Relaxed structures: Cd4Se3Te

One point defect at a time was put into Cd4Se3Te: Se vacancy (site 2 of 2); Cd vacancy (next to 4 Se); Se interstitial. The perfect cell has 32 atoms. Its lattice was held, and the atoms relaxed.

Cd4Se3Te (Amm2), relaxed in r2SCAN:
{"group": "Amm2", "cell": {"a": 4.419, "b": 8.832, "c": 12.457}, "sites": [["Cd", "2b", 0.5, 0, 0.5102], ["Cd", "2b", 0.5, 0, 0.9988], ["Cd", "4d", 0, 0.2402, 0.7455], ["Se", "2a", 0, 0, 0.8755], ["Se", "4e", 0.5, 0.2477, 0.1251], ["Te", "2a", 0, 0, 0.3742]]}

Cd4Se3Te (Amm2), relaxed in PBEsol:
{"group": "Amm2", "cell": {"a": 4.381, "b": 8.752, "c": 12.342}, "sites": [["Cd", "2b", 0.5, 0, 0.5101], ["Cd", "2b", 0.5, 0, 0.9987], ["Cd", "4d", 0, 0.2402, 0.7455], ["Se", "2a", 0, 0, 0.8756], ["Se", "4e", 0.5, 0.2476, 0.1251], ["Te", "2a", 0, 0, 0.3742]]}

A neutral Se vacancy (site 2 of 2) in Cd4Se3Te (Amm2), 32-atom cell, relaxed in r2SCAN:
31
Lattice="-8.8387 0 0 4.4193 -8.8323 0 0 0 12.4573" pbc="T T T"
Cd 2.21 -4.571 0.031
Cd -6.629 -0.032 0.04
Cd -2.21 -0.017 0.025
Se -4.422 -0.089 1.573
Se 0.003 -0.089 1.573
Te -4.343 -4.633 1.688
Te -0.076 -4.633 1.688
Cd -4.472 -2.249 3.161
Cd 0.052 -2.249 3.161
Cd -4.089 -6.949 3.405
Cd -0.33 -6.949 3.405
Se 2.21 -6.606 4.579
Se -6.629 -2.14 4.698
Se -2.21 -2.139 4.653
Cd -2.21 -8.265 5.425
Cd -6.629 -4.411 6.115
Cd 2.21 -8.715 6.183
Cd -2.21 -3.822 6.631
Te -4.221 -8.784 7.587
Te -0.198 -8.784 7.587
Se -4.476 -4.397 7.806
Se 0.056 -4.397 7.806
Cd -4.393 -6.618 9.365
Cd -0.026 -6.618 9.365
Cd -4.516 -2.187 9.364
Cd 0.097 -2.187 9.364
Se -2.21 -2.167 10.813
Se -2.21 -6.662 10.915
Se 2.21 -6.688 10.863
Se -6.629 -2.288 11.004
Cd -2.21 -4.377 12.317

A neutral Se vacancy (site 2 of 2) in Cd4Se3Te (Amm2), 32-atom cell, relaxed in PBEsol:
31
Lattice="-8.762 0 0 4.381 -8.7523 0 0 0 12.3419" pbc="T T T"
Cd 2.19 -4.531 0.035
Cd -6.571 -0.032 0.042
Cd -2.19 -0.015 0.026
Se -4.384 -0.091 1.561
Se 0.003 -0.091 1.561
Te -4.303 -4.6 1.678
Te -0.078 -4.6 1.678
Cd -4.436 -2.235 3.133
Cd 0.055 -2.235 3.133
Cd -4.038 -6.892 3.381
Cd -0.343 -6.892 3.381
Se 2.19 -6.541 4.524
Se -2.19 -2.108 4.605
Se -6.571 -2.114 4.664
Cd -2.19 -8.187 5.371
Cd 2.19 -8.628 6.126
Cd 2.19 -4.376 6.061
Cd -2.19 -3.781 6.568
Te -4.172 -8.703 7.504
Te -0.209 -8.703 7.504
Se -4.44 -4.358 7.735
Se 0.059 -4.358 7.735
Cd -4.352 -6.561 9.276
Cd -0.029 -6.561 9.276
Cd -4.478 -2.167 9.273
Cd 0.097 -2.167 9.273
Se -2.19 -2.141 10.709
Se -2.19 -6.599 10.818
Se 2.19 -6.628 10.759
Se -6.571 -2.268 10.905
Cd -2.19 -4.33 12.205

A neutral Cd vacancy (next to 4 Se) in Cd4Se3Te (Amm2), 32-atom cell, spin-polarized, relaxed in r2SCAN:
{"group": "Cmm2", "cell": {"a": 8.839, "b": 17.665, "c": 12.457}, "sites": [["Cd", "2a", 0, 0, 0.0116], ["Cd", "2a", 0, 0, 0.4891], ["Cd", "2b", 0, 0.5, 0.4875], ["Cd", "4e", 0, 0.2503, 0.5021], ["Cd", "4e", 0, 0.2509, 0.98], ["Cd", "8f", 0.2412, 0.3682, 0.7601], ["Cd", "8f", 0.2486, 0.1156, 0.2505], ["Se", "4c", 0.25, 0.25, 0.6246], ["Se", "4d", 0.2429, 0.5, 0.1207], ["Se", "4e", 0, 0.1215, 0.8738], ["Se", "4e", 0, 0.1265, 0.3751], ["Se", "4e", 0, 0.3735, 0.3734], ["Se", "4e", 0, 0.3801, 0.8811], ["Te", "4c", 0.25, 0.25, 0.1253], ["Te", "4d", 0.2493, 0.5, 0.628]]}

A neutral Cd vacancy (next to 4 Se) in Cd4Se3Te (Amm2), 32-atom cell, spin-polarized, relaxed in PBEsol:
{"group": "Cmm2", "cell": {"a": 8.762, "b": 17.505, "c": 12.342}, "sites": [["Cd", "2a", 0, 0, 0.0161], ["Cd", "2a", 0, 0, 0.4895], ["Cd", "2b", 0, 0.5, 0.4875], ["Cd", "4e", 0, 0.2503, 0.5018], ["Cd", "4e", 0, 0.251, 0.9796], ["Cd", "8f", 0.2408, 0.3682, 0.7607], ["Cd", "8f", 0.2484, 0.1145, 0.2493], ["Se", "4c", 0.25, 0.25, 0.625], ["Se", "4d", 0.2369, 0.5, 0.1173], ["Se", "4e", 0, 0.121, 0.8747], ["Se", "4e", 0, 0.1262, 0.3743], ["Se", "4e", 0, 0.3734, 0.3728], ["Se", "4e", 0, 0.3817, 0.8832], ["Te", "4c", 0.25, 0.25, 0.1256], ["Te", "4d", 0.2492, 0.5, 0.6286]]}

A neutral Se interstitial in Cd4Se3Te (Amm2), 32-atom cell, relaxed in r2SCAN:
33
Lattice="-8.8387 0 0 4.4193 -8.8323 0 0 0 12.4573" pbc="T T T"
Cd 2.273 -8.743 0.064
Se 0.041 -8.671 1.476
Te 0.073 -4.432 1.525
Se -8.758 -0.077 1.49
Te -4.365 -4.446 1.564
Cd -4.397 -2.007 2.916
Cd -4.304 -6.802 3.052
Cd 0.059 -2.153 3.138
Cd 0.072 -6.66 3.214
Se -2.254 -2.128 4.444
Se -6.498 -2.21 4.502
Se -2.173 -6.739 4.62
Se 2.357 -6.746 4.565
Cd -2.286 -4.406 5.839
Cd -6.271 -4.526 5.963
Cd -6.594 -0.125 6.1
Cd -2.084 -0.082 6.086
Se 0.174 -3.736 6.66
Se -4.276 -4.421 7.661
Te -4.331 -0.005 7.73
Te -8.763 -0.098 7.838
Se -0.671 -4.494 8.739
Cd -4.207 -6.549 9.264
Cd -4.304 -2.307 9.302
Cd 0.199 -6.806 9.612
Cd 0.014 -2.152 9.775
Se -2.151 -6.69 10.943
Se 2.468 -6.654 10.885
Se -6.462 -2.195 10.908
Se -2.308 -2.11 11.056
Cd -6.549 -4.437 12.301
Cd -2.169 -4.434 12.331
Cd -6.57 -0.029 12.455

A neutral Se interstitial in Cd4Se3Te (Amm2), 32-atom cell, relaxed in PBEsol:
33
Lattice="-8.762 0 0 4.381 -8.7523 0 0 0 12.3419" pbc="T T T"
Cd 2.246 -8.662 0.058
Se 0.032 -8.586 1.457
Te 0.073 -4.391 1.513
Se -8.682 -0.071 1.466
Te -4.323 -4.401 1.566
Cd -4.38 -1.977 2.898
Cd -4.269 -6.743 3.03
Cd 0.05 -2.127 3.105
Cd 0.076 -6.598 3.185
Se -2.243 -2.111 4.399
Se 2.335 -6.698 4.531
Se -6.462 -2.2 4.477
Se -2.149 -6.691 4.578
Cd -2.243 -4.375 5.774
Cd -6.228 -4.506 5.93
Cd -2.063 -0.096 6.041
Cd -6.536 -0.126 6.058
Se 0.182 -3.631 6.585
Se -4.222 -4.389 7.581
Te -4.29 -0.005 7.666
Te -8.686 -0.127 7.778
Se -0.723 -4.454 8.635
Cd -4.166 -6.502 9.163
Cd -4.265 -2.296 9.207
Cd 0.226 -6.714 9.502
Cd 0.017 -2.167 9.702
Se -2.116 -6.609 10.817
Se 2.463 -6.584 10.785
Se -6.397 -2.177 10.81
Se -2.294 -2.096 10.956
Cd -6.484 -4.394 12.202
Cd -2.153 -4.395 12.225
Cd -6.516 -0.011 12.321
